Relaxed structures: Nb6Cr5Ni

A uniaxial stress strained Nb6Cr5Ni along [001]. Positive strain is tensile. Indices refer to the conventional cell of the ordered crystal (Immm). On the cubic axes of the simpler crystal in which Ni and Cr aren't told apart, [001] is of the type <110>. The atoms and the rest of the lattice relaxed, so that the only stress is the imposed one.

Nb6Cr5Ni (Immm), -1.2% uniaxial strain along [001], relaxed in r2SCAN:
{"group": "Immm", "cell": {"a": 4.405, "b": 6.174, "c": 12.883}, "sites": [["Cr", "2b", 0, 0.5, 0.5], ["Cr", "4i", 0, 0, 0.1667], ["Cr", "4j", 0, 0.5, 0.165], ["Nb", "4g", 0, 0.2447, 0], ["Nb", "8l", 0, 0.2528, 0.3314], ["Ni", "2c", 0, 0, 0.5]]}

Nb6Cr5Ni (Immm), -1.2% uniaxial strain along [001], relaxed in PBEsol:
{"group": "Immm", "cell": {"a": 4.366, "b": 6.127, "c": 12.796}, "sites": [["Cr", "2b", 0, 0.5, 0.5], ["Cr", "4i", 0, 0, 0.1668], ["Cr", "4j", 0, 0.5, 0.1651], ["Nb", "4g", 0, 0.2455, 0], ["Nb", "8l", 0, 0.2522, 0.3319], ["Ni", "2c", 0, 0, 0.5]]}

Nb6Cr5Ni (Immm), -1.2% uniaxial strain along [001], relaxed in HSE06:
{"group": "Immm", "cell": {"a": 4.388, "b": 6.152, "c": 12.844}, "sites": [["Cr", "2b", 0, 0.5, 0.5], ["Cr", "4i", 0, 0, 0.1666], ["Cr", "4j", 0, 0.5, 0.1646], ["Nb", "4g", 0, 0.242, 0], ["Nb", "8l", 0, 0.2545, 0.33], ["Ni", "2c", 0, 0, 0.5]]}

Nb6Cr5Ni (Immm), -2.4% uniaxial strain along [001], relaxed in r2SCAN:
{"group": "Immm", "cell": {"a": 4.438, "b": 6.187, "c": 12.727}, "sites": [["Cr", "2b", 0, 0.5, 0.5], ["Cr", "4i", 0, 0, 0.1669], ["Cr", "4j", 0, 0.5, 0.1654], ["Nb", "4g", 0, 0.245, 0], ["Nb", "8l", 0, 0.2531, 0.3313], ["Ni", "2c", 0, 0, 0.5]]}

Nb6Cr5Ni (Immm), -2.4% uniaxial strain along [001], relaxed in PBEsol:
{"group": "Immm", "cell": {"a": 4.399, "b": 6.141, "c": 12.64}, "sites": [["Cr", "2b", 0, 0.5, 0.5], ["Cr", "4i", 0, 0, 0.167], ["Cr", "4j", 0, 0.5, 0.1654], ["Nb", "4g", 0, 0.2458, 0], ["Nb", "8l", 0, 0.2526, 0.3318], ["Ni", "2c", 0, 0, 0.5]]}

Nb6Cr5Ni (Immm), -2.4% uniaxial strain along [001], relaxed in HSE06:
{"group": "Immm", "cell": {"a": 4.431, "b": 6.159, "c": 12.688}, "sites": [["Cr", "2b", 0, 0.5, 0.5], ["Cr", "4i", 0, 0, 0.1667], ["Cr", "4j", 0, 0.5, 0.1654], ["Nb", "4g", 0, 0.2424, 0], ["Nb", "8l", 0, 0.2548, 0.3299], ["Ni", "2c", 0, 0, 0.5]]}

Nb6Cr5Ni (Immm), -3.6% uniaxial strain along [001], relaxed in r2SCAN:
{"group": "Immm", "cell": {"a": 4.47, "b": 6.205, "c": 12.57}, "sites": [["Cr", "2b", 0, 0.5, 0.5], ["Cr", "4i", 0, 0, 0.1671], ["Cr", "4j", 0, 0.5, 0.1657], ["Nb", "4g", 0, 0.2453, 0], ["Nb", "8l", 0, 0.2534, 0.3313], ["Ni", "2c", 0, 0, 0.5]]}

Nb6Cr5Ni (Immm), -3.6% uniaxial strain along [001], relaxed in PBEsol:
{"group": "Immm", "cell": {"a": 4.43, "b": 6.16, "c": 12.485}, "sites": [["Cr", "2b", 0, 0.5, 0.5], ["Cr", "4i", 0, 0, 0.1672], ["Cr", "4j", 0, 0.5, 0.1657], ["Nb", "4g", 0, 0.2461, 0], ["Nb", "8l", 0, 0.2529, 0.3318], ["Ni", "2c", 0, 0, 0.5]]}

Nb6Cr5Ni (Immm), -3.6% uniaxial strain along [001], relaxed in HSE06:
{"group": "Immm", "cell": {"a": 4.464, "b": 6.174, "c": 12.532}, "sites": [["Cr", "2b", 0, 0.5, 0.5], ["Cr", "4i", 0, 0, 0.1668], ["Cr", "4j", 0, 0.5, 0.1658], ["Nb", "4g", 0, 0.2426, 0], ["Nb", "8l", 0, 0.2552, 0.3299], ["Ni", "2c", 0, 0, 0.5]]}

Nb6Cr5Ni (Immm), -3.6% uniaxial strain along [001], other dimensions held, relaxed in r2SCAN:
{"group": "Immm", "cell": {"a": 4.369, "b": 6.164, "c": 12.57}, "sites": [["Cr", "2b", 0, 0.5, 0.5], ["Cr", "4i", 0, 0, 0.167], ["Cr", "4j", 0, 0.5, 0.1648], ["Nb", "4g", 0, 0.2452, 0], ["Nb", "8l", 0, 0.253, 0.3316], ["Ni", "2c", 0, 0, 0.5]]}

Nb6Cr5Ni (Immm), -3.6% uniaxial strain along [001], other dimensions held, relaxed in PBEsol:
{"group": "Immm", "cell": {"a": 4.333, "b": 6.117, "c": 12.485}, "sites": [["Cr", "2b", 0, 0.5, 0.5], ["Cr", "4i", 0, 0, 0.1672], ["Cr", "4j", 0, 0.5, 0.1649], ["Nb", "4g", 0, 0.2458, 0], ["Nb", "8l", 0, 0.2525, 0.3321], ["Ni", "2c", 0, 0, 0.5]]}

Nb6Cr5Ni (Immm), -3.6% uniaxial strain along [001], other dimensions held, relaxed in HSE06:
{"group": "Immm", "cell": {"a": 4.349, "b": 6.146, "c": 12.532}, "sites": [["Cr", "2b", 0, 0.5, 0.5], ["Cr", "4i", 0, 0, 0.167], ["Cr", "4j", 0, 0.5, 0.1644], ["Nb", "4g", 0, 0.2427, 0], ["Nb", "8l", 0, 0.2546, 0.3304], ["Ni", "2c", 0, 0, 0.5]]}
